Relaxed structures: ZrSeTe

Sheets with different numbers of (0001) layers were taken from layered ZrSeTe, stacked as in the bulk. Each sheet stands free in vacuum, and its atoms and in-plane lattice relaxed.

ZrSeTe (P3m1), relaxed in r2SCAN+rVV10 (VASP):
{"group": "P3m1", "cell": {"a": 3.894, "c": 6.504}, "sites": [["Se", "1a", 0, 0, 0.2461], ["Te", "1b", "1/3", "2/3", 0.7342], ["Zr", "1c", "2/3", "1/3", 0.0198]]}

ZrSeTe (P3m1), relaxed in LDA (CP2K):
{"group": "P3m1", "cell": {"a": 3.784, "c": 6.357}, "sites": [["Se", "1a", 0, 0, 0.2549], ["Te", "1b", "1/3", "2/3", 0.7251], ["Zr", "1c", "2/3", "1/3", 0.02]]}

A sheet of ZrSeTe (P3m1), 1 layer, relaxed in PBE+D3(BJ) (VASP):
3
Lattice="3.8303 0 0 -1.9151 3.3171 0 0 0 16.4296" pbc="T T F"
Te 0 0 6.507
Zr 1.915 1.106 8.41
Se 0 2.211 9.914

A sheet of ZrSeTe (P3m1), 1 layer, relaxed in r2SCAN+rVV10 (VASP):
3
Lattice="3.9002 0 0 -1.9501 3.3776 0 0 0 16.4296" pbc="T T F"
Te 0 0 6.55
Zr 1.95 1.126 8.409
Se 0 2.252 9.872

A sheet of ZrSeTe (P3m1), 1 layer, relaxed in LDA (CP2K):
3
Lattice="3.7915 0 0 -1.8957 3.2835 0 0 0 16.4296" pbc="T T F"
Te 0 0 6.535
Zr 1.896 1.095 8.411
Se 0 2.189 9.886

A sheet of ZrSeTe (P3m1), 2 layers, relaxed in PBE+D3(BJ) (VASP):
6
Lattice="3.8139 0 0 -1.9069 3.3029 0 0 0 22.7753" pbc="T T F"
Te 0 0 6.491
Zr 1.907 1.101 8.399
Se 0 2.202 9.915
Te 0 0 12.859
Zr 1.907 1.101 14.76
Se 0 2.202 16.276

A sheet of ZrSeTe (P3m1), 2 layers, relaxed in r2SCAN+rVV10 (VASP):
6
Lattice="3.8964 0 0 -1.9482 3.3744 0 0 0 22.7753" pbc="T T F"
Te 0 0 6.456
Zr 1.948 1.125 8.316
Se 0 2.25 9.785
Te 0 0 12.987
Zr 1.948 1.125 14.845
Se 0 2.25 16.312

A sheet of ZrSeTe (P3m1), 2 layers, relaxed in LDA (CP2K):
6
Lattice="3.7873 0 0 -1.8936 3.2799 0 0 0 22.7753" pbc="T T F"
Te 0 0 6.525
Zr 1.894 1.093 8.403
Se 0 2.187 9.89
Te 0 0 12.884
Zr 1.894 1.093 14.759
Se 0 2.187 16.239

A sheet of ZrSeTe (P3m1), 3 layers, relaxed in PBE+D3(BJ) (VASP):
9
Lattice="3.809 0 0 -1.9045 3.2987 0 0 0 29.1211" pbc="T T F"
Te 0 0 6.487
Zr 1.904 1.1 8.397
Se 0 2.199 9.916
Te 0 0 12.85
Zr 1.904 1.1 14.749
Se 0 2.199 16.272
Te 0 0 19.203
Zr 1.904 1.1 21.106
Se 0 2.199 22.626

A sheet of ZrSeTe (P3m1), 3 layers, relaxed in LDA (CP2K):
9
Lattice="3.786 0 0 -1.893 3.2788 0 0 0 29.1211" pbc="T T F"
Te 0 0 6.519
Zr 1.893 1.093 8.397
Se 0 2.186 9.885
Te 0 0 12.878
Zr 1.893 1.093 14.751
Se 0 2.186 16.243
Te 0 0 19.234
Zr 1.893 1.093 21.109
Se 0 2.186 22.59
